Relaxed structures: LaTiO3

Films of LaTiO3 with (001) faces were cut to different thicknesses. Each has the bulk's composition, and bare surfaces. Indices refer to the conventional cell of the ordered crystal (C2/m). The in-plane lattice was held at the bulk's, and all atoms relaxed.

The (001) surface of LaTiO3 (C2/m), 5.8 Å film, relaxed in r2SCAN:
10
Lattice="6.8759 0.0031 0 -1.0982 3.7247 0 0 0 17.4545" pbc="T T F"
O 3.357 3.014 6.712
La 1.23 2.387 7.001
O 5.79 1.707 7.35
Ti 4.894 3.467 7.47
O 1.298 0.383 8.054
O 4.745 3.423 9.4
Ti 1.149 0.339 9.984
O 0.253 2.099 10.105
La 4.813 1.419 10.453
O 2.686 0.792 10.743

The (001) surface of LaTiO3 (C2/m), 5.8 Å film, relaxed in PBEsol:
10
Lattice="6.8264 -0.0001 0 -1.092 3.7034 0 0 0 17.4545" pbc="T T F"
O 3.364 3.004 6.655
La 1.263 2.385 7.053
O 5.78 1.704 7.328
Ti 4.881 3.452 7.455
O 1.307 0.385 8.079
O 4.691 3.396 9.375
Ti 1.117 0.329 9.999
O 0.218 2.077 10.127
La 4.734 1.396 10.402
O 2.634 0.777 10.799

The (001) surface of LaTiO3 (C2/m), 17.5 Å film, relaxed in r2SCAN:
30
Lattice="6.8759 0.0031 0 -1.0982 3.7247 0 0 0 29.1391" pbc="T T F"
La 1.149 2.363 6.758
O 3.272 2.989 6.962
O 5.803 1.711 7.301
Ti 4.878 3.462 7.547
O 1.278 0.377 7.923
O 4.863 3.458 9.448
Ti 1.076 0.317 9.849
O 0.376 2.135 10.138
La 4.897 1.444 10.831
O 2.552 0.752 10.944
O 3.8 3.145 12.326
La 1.454 2.453 12.402
O 6.002 1.77 13.076
Ti 5.282 3.582 13.406
O 1.503 0.443 13.843
O 5.071 3.519 15.296
Ti 1.291 0.381 15.733
O 0.571 2.193 16.063
La 5.119 1.509 16.737
O 2.774 0.818 16.813
O 4.021 3.21 18.195
La 1.676 2.518 18.309
O 6.197 1.827 19.002
Ti 5.498 3.645 19.291
O 1.711 0.504 19.691
O 5.295 3.585 21.216
Ti 1.695 0.5 21.592
O 0.771 2.251 21.838
O 3.301 0.973 22.177
La 5.424 1.599 22.382

The (001) surface of LaTiO3 (C2/m), 17.5 Å film, relaxed in PBEsol:
30
Lattice="6.8264 -0.0001 0 -1.092 3.7034 0 0 0 29.1391" pbc="T T F"
La 1.179 2.36 6.839
O 3.291 2.983 6.943
O 5.792 1.708 7.343
Ti 4.877 3.451 7.589
O 1.297 0.382 7.979
O 4.824 3.435 9.485
Ti 1.06 0.313 9.894
O 0.37 2.122 10.184
La 4.86 1.433 10.869
O 2.535 0.747 10.991
O 3.774 3.125 12.326
La 1.45 2.44 12.419
O 5.961 1.757 13.08
Ti 5.257 3.563 13.414
O 1.499 0.442 13.845
O 5.025 3.494 15.294
Ti 1.267 0.374 15.725
O 0.563 2.179 16.059
La 5.074 1.496 16.72
O 2.75 0.811 16.813
O 3.989 3.189 18.148
La 1.664 2.503 18.27
O 6.154 1.814 18.955
Ti 5.464 3.624 19.245
O 1.701 0.501 19.654
O 5.227 3.554 21.16
Ti 1.647 0.486 21.55
O 0.732 2.229 21.796
O 3.233 0.953 22.196
La 5.345 1.576 22.3
